Relaxed structures: TaNbRu6

A uniaxial stress strained TaNbRu6 along [100]. Positive strain is tensile. The atoms and the rest of the lattice relaxed, so that the only stress is the imposed one.

TaNbRu6 (P4/mmm), relaxed in r2SCAN (VASP):
{"group": "P4/mmm", "cell": {"a": 3.883, "c": 7.723}, "sites": [["Nb", "1b", 0, 0, 0.5], ["Ru", "1c", 0.5, 0.5, 0], ["Ru", "1d", 0.5, 0.5, 0.5], ["Ru", "4i", 0, 0.5, 0.2499], ["Ta", "1a", 0, 0, 0]]}

TaNbRu6 (P4/mmm), -1.5% uniaxial strain along [100], relaxed in r2SCAN (VASP):
{"group": "Pmmm", "cell": {"a": 3.825, "b": 3.902, "c": 7.777}, "sites": [["Nb", "1c", 0, 0, 0.5], ["Ru", "1f", 0.5, 0.5, 0], ["Ru", "1h", 0.5, 0.5, 0.5], ["Ru", "2r", 0, 0.5, 0.2499], ["Ru", "2s", 0.5, 0, 0.2498], ["Ta", "1a", 0, 0, 0]]}

TaNbRu6 (P4/mmm), -1.5% uniaxial strain along [100], relaxed in PBEsol (VASP):
{"group": "Pmmm", "cell": {"a": 3.801, "b": 3.878, "c": 7.73}, "sites": [["Nb", "1c", 0, 0, 0.5], ["Ru", "1f", 0.5, 0.5, 0], ["Ru", "1h", 0.5, 0.5, 0.5], ["Ru", "2r", 0, 0.5, 0.25], ["Ru", "2s", 0.5, 0, 0.25], ["Ta", "1a", 0, 0, 0]]}

TaNbRu6 (P4/mmm), -0.75% uniaxial strain along [100], relaxed in r2SCAN (VASP):
{"group": "Pmmm", "cell": {"a": 3.854, "b": 3.893, "c": 7.749}, "sites": [["Nb", "1c", 0, 0, 0.5], ["Ru", "1f", 0.5, 0.5, 0], ["Ru", "1h", 0.5, 0.5, 0.5], ["Ru", "2r", 0, 0.5, 0.2499], ["Ru", "2s", 0.5, 0, 0.2498], ["Ta", "1a", 0, 0, 0]]}

TaNbRu6 (P4/mmm), -0.75% uniaxial strain along [100], relaxed in PBEsol (VASP):
{"group": "Pmmm", "cell": {"a": 3.83, "b": 3.869, "c": 7.703}, "sites": [["Nb", "1c", 0, 0, 0.5], ["Ru", "1f", 0.5, 0.5, 0], ["Ru", "1h", 0.5, 0.5, 0.5], ["Ru", "2r", 0, 0.5, 0.25], ["Ru", "2s", 0.5, 0, 0.25], ["Ta", "1a", 0, 0, 0]]}

TaNbRu6 (P4/mmm), +0.75% uniaxial strain along [100], relaxed in r2SCAN (VASP):
{"group": "Pmmm", "cell": {"a": 3.873, "b": 3.912, "c": 7.703}, "sites": [["Nb", "1c", 0, 0, 0.5], ["Ru", "1f", 0.5, 0.5, 0], ["Ru", "1h", 0.5, 0.5, 0.5], ["Ru", "2r", 0, 0.5, 0.2499], ["Ru", "2s", 0.5, 0, 0.2498], ["Ta", "1a", 0, 0, 0]]}

TaNbRu6 (P4/mmm), +0.75% uniaxial strain along [100], relaxed in PBEsol (VASP):
{"group": "Pmmm", "cell": {"a": 3.849, "b": 3.888, "c": 7.658}, "sites": [["Nb", "1c", 0, 0, 0.5], ["Ru", "1f", 0.5, 0.5, 0], ["Ru", "1h", 0.5, 0.5, 0.5], ["Ru", "2r", 0, 0.5, 0.25], ["Ru", "2s", 0.5, 0, 0.25], ["Ta", "1a", 0, 0, 0]]}

TaNbRu6 (P4/mmm), +1.5% uniaxial strain along [100], relaxed in r2SCAN (VASP):
{"group": "Pmmm", "cell": {"a": 3.863, "b": 3.941, "c": 7.685}, "sites": [["Nb", "1c", 0, 0, 0.5], ["Ru", "1f", 0.5, 0.5, 0], ["Ru", "1h", 0.5, 0.5, 0.5], ["Ru", "2r", 0, 0.5, 0.2499], ["Ru", "2s", 0.5, 0, 0.2498], ["Ta", "1a", 0, 0, 0]]}

TaNbRu6 (P4/mmm), +1.5% uniaxial strain along [100], relaxed in PBEsol (VASP):
{"group": "Pmmm", "cell": {"a": 3.839, "b": 3.917, "c": 7.641}, "sites": [["Nb", "1c", 0, 0, 0.5], ["Ru", "1f", 0.5, 0.5, 0], ["Ru", "1h", 0.5, 0.5, 0.5], ["Ru", "2r", 0, 0.5, 0.25], ["Ru", "2s", 0.5, 0, 0.25], ["Ta", "1a", 0, 0, 0]]}

TaNbRu6 (P4/mmm), +1.5% uniaxial strain along [100], other dimensions held, relaxed in r2SCAN (VASP):
{"group": "Pmmm", "cell": {"a": 3.883, "b": 3.941, "c": 7.723}, "sites": [["Nb", "1c", 0, 0, 0.5], ["Ru", "1f", 0.5, 0.5, 0], ["Ru", "1h", 0.5, 0.5, 0.5], ["Ru", "2r", 0, 0.5, 0.2498], ["Ru", "2s", 0.5, 0, 0.2498], ["Ta", "1a", 0, 0, 0]]}

TaNbRu6 (P4/mmm), +1.5% uniaxial strain along [100], other dimensions held, relaxed in PBEsol (VASP):
{"group": "Pmmm", "cell": {"a": 3.859, "b": 3.917, "c": 7.678}, "sites": [["Nb", "1c", 0, 0, 0.5], ["Ru", "1f", 0.5, 0.5, 0], ["Ru", "1h", 0.5, 0.5, 0.5], ["Ru", "2r", 0, 0.5, 0.25], ["Ru", "2s", 0.5, 0, 0.2499], ["Ta", "1a", 0, 0, 0]]}
